Relaxed structures: MgO

Shear strain was applied to MgO between [11-20] and [1-100]. The strain is the decrease of the right angle between them, in hundredths of a radian. Only the atoms relaxed in the strained cells.

MgO (P63mc), relaxed in PBE (CP2K):
{"group": "P6_3mc", "cell": {"a": 3.359, "c": 5.108}, "sites": [["Mg", "2b", "1/3", "2/3", 0.4964], ["O", "2b", "1/3", "2/3", 0.099]]}

MgO (P63mc), +1.5% shear strain between [11-20] and [1-100], relaxed in PBEsol (VASP):
{"group": "P2_1", "cell": {"a": 3.279, "b": 5.016, "c": 3.301, "beta": 119.35}, "sites": [["Mg", "2a", 0.3333, 0.5037, 0.6682], ["O", "2a", 0.3333, 0.9009, 0.669]]}

MgO (P63mc), +1.5% shear strain between [11-20] and [1-100], relaxed in PBE (CP2K):
{"group": "P2_1", "cell": {"a": 3.338, "b": 5.102, "c": 3.36, "beta": 119.35}, "sites": [["Mg", "2a", 0.3329, 0.5035, 0.6671], ["O", "2a", 0.3336, 0.9011, 0.6697]]}

MgO (P63mc), +3% shear strain between [11-20] and [1-100], relaxed in PBEsol (VASP):
{"group": "P2_1", "cell": {"a": 3.258, "b": 5.016, "c": 3.301, "beta": 118.71}, "sites": [["Mg", "2a", 0.3332, 0.5036, 0.6697], ["O", "2a", 0.3331, 0.901, 0.6713]]}

MgO (P63mc), +3% shear strain between [11-20] and [1-100], relaxed in PBE (CP2K):
{"group": "P2_1", "cell": {"a": 3.317, "b": 5.102, "c": 3.361, "beta": 118.71}, "sites": [["Mg", "2a", 0.3328, 0.5034, 0.6671], ["O", "2a", 0.3334, 0.9012, 0.6731]]}

MgO (P63mc), +4.5% shear strain between [11-20] and [1-100], relaxed in PBEsol (VASP):
{"group": "P2_1", "cell": {"a": 3.237, "b": 5.016, "c": 3.302, "beta": 118.05}, "sites": [["Mg", "2a", 0.3331, 0.5036, 0.6713], ["O", "2a", 0.3329, 0.901, 0.6734]]}

MgO (P63mc), +4.5% shear strain between [11-20] and [1-100], relaxed in PBE (CP2K):
{"group": "P2_1", "cell": {"a": 3.295, "b": 5.102, "c": 3.361, "beta": 118.05}, "sites": [["Mg", "2a", 0.3332, 0.5034, 0.6677], ["O", "2a", 0.3327, 0.9012, 0.6759]]}
